Trigonal Hf2Nb2Ti3C7 from first principles

The starting structure is that of TiC (Fm-3m), with 2/7 of the Ti replaced by Nb and 2/7 of the Ti replaced by Hf in one ordered arrangement.

The geometry is from r2SCAN (our DFT code, 500 eV cutoff) under symmetry constraints. Values from PBEsol (our DFT code), the machine-learned potential SevenNet-0 and the hybrid HSE06 (our DFT code) follow a separate relaxation.

Computing times, on virtual CPUs of a shared AMD EPYC server
Method | k-points | One run
r2SCAN (our DFT code) | 12×12×12 | 2.5 min on 4 CPUs
r2SCAN (VASP) | 12×12×12 | not given
PBEsol (our DFT code) | 12×12×12 | 2.4 min on 4 CPUs
mBEEF (VASP) | 12×12×12 | not given
r2SCAN+SOC (our DFT code) | 12×12×12 | 2.9 min on 6 CPUs
HSE06 (our DFT code) | 11×11×11 | 1.9 min on 16 CPUs
HSE12s (our DFT code) | 11×11×11 | 2.7 min on 16 CPUs
SevenNet-0 | n/a | under 1 s on 1 CPU
One run is the wall time to compute the 14-atom cell from scratch, at fixed geometry with those k-points, plus any analysis of its bands, orbitals and charges, which differs between methods.

The formation energy's elemental references include diamond-cubic C. HSE06 tends to make a metal's bands too wide and its moments too large, so a GGA is often nearer to measurement. The density of states is a broadened average over interpolated bands, and can be 20% or more from the value at the Fermi level itself.

The crystal is trigonal, R-3m (No. 166, hexagonal axes), with a = 3.163 Å, c = 54.021 Å. Its sites are C 6c (0, 0, 0.3561), 6c (0, 0, 0.0685), 6c (0, 0, 0.2144), 3b (0, 0, 1/2); Ti 3a (0, 0, 0), 6c (0, 0, 0.2881); Nb 6c (0, 0, 0.1430); Hf 6c (0, 0, 0.4264).

At 0 K, SevenNet-0 finds no imaginary vibration in a supercell of 56 atoms.

Property | r2SCAN | PBEsol | SevenNet-0 | HSE06
Formation energy (eV/atom) | −0.957 | −0.849 | −0.824 | −0.923
Bulk modulus (GPa) | n/a | 274 | 267 | n/a
Density of states within 0.4 eV of E_F (states/eV per atom) | 0.20 | 0.22 | n/a | 0.15
Shear modulus (GPa) | n/a | 202 | 144 | n/a